Relaxed structures: AlBN2

In AlBN2, every Al atom was replaced by Sc or In. Each began in the structure of AlBN2, and the atoms and the lattice relaxed within its symmetry.

InBN2 (P-6m2), unstable to distortion according to a learned potential, relaxed in rev-vdW-DF2 (VASP):
{"group": "P-6m2", "cell": {"a": 3.292, "c": 5.118}, "sites": [["B", "1b", 0, 0, 0.5], ["In", "1e", "2/3", "1/3", 0], ["N", "1a", 0, 0, 0], ["N", "1d", "1/3", "2/3", 0.5]]}
